Relaxed structures: Sn3S2Se4

Sheets with different numbers of layers were taken from layered Sn3S2Se4, stacked as in the bulk. Each sheet stands free in vacuum, and its atoms and in-plane lattice relaxed.

Sn3S2Se4 (C2/m), relaxed in PBE+D3(BJ) (GPAW):
{"group": "C2/m", "cell": {"a": 13.569, "b": 3.781, "c": 8.866, "beta": 103.83}, "sites": [["S", "4i", 0.0329, 0.5, 0.3009], ["Se", "4i", 0.1447, 0, 0.0165], ["Se", "4i", 0.1832, 0, 0.6394], ["Sn", "2b", 0, 0.5, 0], ["Sn", "4i", 0.1687, 0, 0.3302]]}

A sheet of Sn3S2Se4 (C2/m), 1 layer, relaxed in PBE+D3(BJ) (GPAW):
9
Lattice="3.7686 0 0 -1.8843 9.7644 0 0 0 16.2646" pbc="T T F"
Se 0 5.379 6.506
Se 1.884 8.72 6.494
S 1.884 2.171 6.717
Sn 1.884 0 8.132
Sn 1.884 6.525 8.097
Sn 0 3.24 8.167
S 0 7.593 9.548
Se 0 1.045 9.771
Se 1.884 4.386 9.759

A sheet of Sn3S2Se4 (C2/m), 2 layers, relaxed in PBE+D3(BJ) (GPAW):
18
Lattice="3.7746 0 0 -1.8873 9.7793 0 0 0 22.23" pbc="T T F"
Se 0 5.389 6.5
Se 1.887 8.733 6.482
S 1.887 2.185 6.717
Sn 1.887 0 8.115
Sn 1.887 6.537 8.09
Sn 0 3.255 8.167
S 0 7.605 9.536
Se 0 1.043 9.751
Se 1.887 4.408 9.756
Se 1.887 2.186 12.479
Se 1.887 8.601 12.474
S 0 5.403 12.694
Sn 0 3.229 14.115
Sn 1.887 6.471 14.14
Sn 0 9.753 14.063
S 0 1.044 15.513
Se 1.887 4.276 15.747
Se 0 7.62 15.73
